Relaxed structures: BiSe

One point defect at a time was put into BiSe: Bi-on-Se antisite (site 3 of 3); Se-on-Bi antisite (site 3 of 3). The perfect cell has 36 atoms. Its lattice was held, and the atoms relaxed.

A neutral Bi-on-Se antisite (site 3 of 3) in BiSe (P-3m1), 36-atom cell, spin-polarized, relaxed in PBE+D3(BJ) (VASP):
{"group": "P31m", "cell": {"a": 7.315, "c": 22.6}, "sites": [["Bi", "1a", 0, 0, 0.039], ["Bi", "1a", 0, 0, 0.2862], ["Bi", "1a", 0, 0, 0.5409], ["Bi", "2b", "1/3", "2/3", 0.2868], ["Bi", "2b", "1/3", "2/3", 0.54], ["Bi", "3c", 0, 0.3322, 0.8779], ["Bi", "3c", 0, 0.3349, 0.1212], ["Bi", "3c", 0, 0.667, 0.7137], ["Bi", "3c", 0, 0.6674, 0.4585], ["Se", "1a", 0, 0, 0.7943], ["Se", "2b", "1/3", "2/3", 0.0548], ["Se", "2b", "1/3", "2/3", 0.7949], ["Se", "3c", 0, 0.3324, 0.6445], ["Se", "3c", 0, 0.3385, 0.3578], ["Se", "3c", 0, 0.6651, 0.9457], ["Se", "3c", 0, 0.6747, 0.2095]]}

A neutral Se-on-Bi antisite (site 3 of 3) in BiSe (P-3m1), 36-atom cell, spin-polarized, relaxed in PBE+D3(BJ) (VASP):
{"group": "P31m", "cell": {"a": 7.315, "c": 22.6}, "sites": [["Bi", "1a", 0, 0, 0.8827], ["Bi", "2b", "1/3", "2/3", 0.1269], ["Bi", "2b", "1/3", "2/3", 0.8814], ["Bi", "3c", 0, 0.3315, 0.4587], ["Bi", "3c", 0, 0.3332, 0.7163], ["Bi", "3c", 0, 0.6635, 0.2842], ["Bi", "3c", 0, 0.666, 0.5404], ["Se", "1a", 0, 0, 0.0757], ["Se", "1a", 0, 0, 0.355], ["Se", "1a", 0, 0, 0.6465], ["Se", "2b", "1/3", "2/3", 0.3554], ["Se", "2b", "1/3", "2/3", 0.6468], ["Se", "3c", 0, 0.3332, 0.2063], ["Se", "3c", 0, 0.3346, 0.9485], ["Se", "3c", 0, 0.6527, 0.0548], ["Se", "3c", 0, 0.6667, 0.797]]}
